Relaxed structures: TaNb5C6

Biaxial strain was applied to TaNb5C6 in the (0001) plane. Positive strain is tensile. The atoms and the rest of the lattice relaxed, so that the only stress is the imposed one.

TaNb5C6 (P-6), -2% biaxial strain in the (0001) plane, relaxed in r2SCAN (VASP) (doubtful: the cell's symmetry or starting geometry may have kept it from a lower structure):
{"group": "P-6", "cell": {"a": 5.205, "c": 6.094}, "sites": [["C", "6l", 0.4113, 0.0002, 0.2504], ["Nb", "1c", "1/3", "2/3", 0], ["Nb", "1d", "1/3", "2/3", 0.5], ["Nb", "1e", "2/3", "1/3", 0], ["Nb", "2g", 0, 0, 0.2495], ["Ta", "1f", "2/3", "1/3", 0.5]]}

TaNb5C6 (P-6), -2% biaxial strain in the (0001) plane, relaxed in PBEsol (VASP) (doubtful: the cells may differ in a second way, such as a distortion that only some of them made, so their differences needn't come from the stated change):
{"group": "P-6", "cell": {"a": 5.15, "c": 6.088}, "sites": [["C", "6l", 0, 0.4151, 0.25], ["Nb", "1c", "1/3", "2/3", 0], ["Nb", "1d", "1/3", "2/3", 0.5], ["Nb", "1e", "2/3", "1/3", 0], ["Nb", "2g", 0, 0, 0.2501], ["Ta", "1f", "2/3", "1/3", 0.5]]}

TaNb5C6 (P-6), -1% biaxial strain in the (0001) plane, relaxed in r2SCAN (VASP):
{"group": "P-6", "cell": {"a": 5.258, "c": 6.05}, "sites": [["C", "6l", 0.4075, 0.0002, 0.2526], ["Nb", "1c", "1/3", "2/3", 0], ["Nb", "1d", "1/3", "2/3", 0.5], ["Nb", "1e", "2/3", "1/3", 0], ["Nb", "2g", 0, 0, 0.2353], ["Ta", "1f", "2/3", "1/3", 0.5]]}

TaNb5C6 (P-6), -1% biaxial strain in the (0001) plane, relaxed in PBEsol (VASP) (doubtful: the cells may differ in a second way, such as a distortion that only some of them made, so their differences needn't come from the stated change):
{"group": "P-6", "cell": {"a": 5.202, "c": 6.034}, "sites": [["C", "6l", 0.4109, 0, 0.2502], ["Nb", "1c", "1/3", "2/3", 0], ["Nb", "1d", "1/3", "2/3", 0.5], ["Nb", "1e", "2/3", "1/3", 0], ["Nb", "2g", 0, 0, 0.2491], ["Ta", "1f", "2/3", "1/3", 0.5]]}

TaNb5C6 (P-6), +1% biaxial strain in the (0001) plane, relaxed in r2SCAN (VASP):
{"group": "P-6", "cell": {"a": 5.364, "c": 5.951}, "sites": [["C", "6l", 0.4001, 0.0003, 0.2534], ["Nb", "1c", "1/3", "2/3", 0], ["Nb", "1d", "1/3", "2/3", 0.5], ["Nb", "1e", "2/3", "1/3", 0], ["Nb", "2g", 0, 0, 0.2327], ["Ta", "1f", "2/3", "1/3", 0.5]]}

TaNb5C6 (P-6), +2% biaxial strain in the (0001) plane, relaxed in r2SCAN (VASP):
{"group": "P-6", "cell": {"a": 5.417, "c": 5.91}, "sites": [["C", "6l", 0.3976, 0.0004, 0.2537], ["Nb", "1c", "1/3", "2/3", 0], ["Nb", "1d", "1/3", "2/3", 0.5], ["Nb", "1e", "2/3", "1/3", 0], ["Nb", "2g", 0, 0, 0.2318], ["Ta", "1f", "2/3", "1/3", 0.5]]}

TaNb5C6 (P-6), +2% biaxial strain in the (0001) plane, other dimensions held, relaxed in r2SCAN (VASP):
{"group": "P-6", "cell": {"a": 5.417, "c": 5.999}, "sites": [["C", "6l", 0.3987, 0.0005, 0.2539], ["Nb", "1c", "1/3", "2/3", 0], ["Nb", "1d", "1/3", "2/3", 0.5], ["Nb", "1e", "2/3", "1/3", 0], ["Nb", "2g", 0, 0, 0.231], ["Ta", "1f", "2/3", "1/3", 0.5]]}

TaNb5C6 (P-6), +2% biaxial strain in the (0001) plane, other dimensions held, relaxed in PBEsol (VASP):
{"group": "P-6", "cell": {"a": 5.36, "c": 5.983}, "sites": [["C", "6l", 0.4017, 0.0002, 0.2523], ["Nb", "1c", "1/3", "2/3", 0], ["Nb", "1d", "1/3", "2/3", 0.5], ["Nb", "1e", "2/3", "1/3", 0], ["Nb", "2g", 0, 0, 0.236], ["Ta", "1f", "2/3", "1/3", 0.5]]}
